Relaxed structures: RbI

In RbI, a fraction x of the Rb atoms was replaced by Cs. Every composition used one cell of 8 atoms with 4 of these sites, and the atoms and the lattice relaxed.

RbI (Fm-3m), relaxed in SCAN (GPAW):
{"group": "Fm-3m", "cell": {"a": 7.36}, "sites": [["I", "4b", 0, 0, 0.5], ["Rb", "4a", 0, 0, 0]]}

CsRb3I4 (Pm-3m), relaxed in LDA (SIESTA):
{"group": "Pm-3m", "cell": {"a": 7.219}, "sites": [["Cs", "1a", 0, 0, 0], ["I", "1b", 0.5, 0.5, 0.5], ["I", "3d", 0, 0, 0.5], ["Rb", "3c", 0, 0.5, 0.5]]}

CsRbI2 (P4/mmm), relaxed in PBEsol (VASP):
{"group": "P4/mmm", "cell": {"a": 5.301, "c": 7.496}, "sites": [["Cs", "1a", 0, 0, 0], ["I", "1b", 0, 0, 0.5], ["I", "1c", 0.5, 0.5, 0], ["Rb", "1d", 0.5, 0.5, 0.5]]}

CsRbI2 (P4/mmm), relaxed in LDA (Quantum ESPRESSO):
{"group": "P4/mmm", "cell": {"a": 5.161, "c": 7.297}, "sites": [["Cs", "1a", 0, 0, 0], ["I", "1b", 0, 0, 0.5], ["I", "1c", 0.5, 0.5, 0], ["Rb", "1d", 0.5, 0.5, 0.5]]}

CsRbI2 (P4/mmm), relaxed in SCAN (GPAW):
{"group": "P4/mmm", "cell": {"a": 5.358, "c": 7.576}, "sites": [["Cs", "1a", 0, 0, 0], ["I", "1b", 0, 0, 0.5], ["I", "1c", 0.5, 0.5, 0], ["Rb", "1d", 0.5, 0.5, 0.5]]}

Cs3RbI4 (Pm-3m), relaxed in PBEsol (VASP):
{"group": "Pm-3m", "cell": {"a": 7.574}, "sites": [["Cs", "3d", 0, 0, 0.5], ["I", "1a", 0, 0, 0], ["I", "3c", 0, 0.5, 0.5], ["Rb", "1b", 0.5, 0.5, 0.5]]}

Cs3RbI4 (Pm-3m), relaxed in LDA (SIESTA):
{"group": "Pm-3m", "cell": {"a": 7.389}, "sites": [["Cs", "3d", 0, 0, 0.5], ["I", "1a", 0, 0, 0], ["I", "3c", 0, 0.5, 0.5], ["Rb", "1b", 0.5, 0.5, 0.5]]}
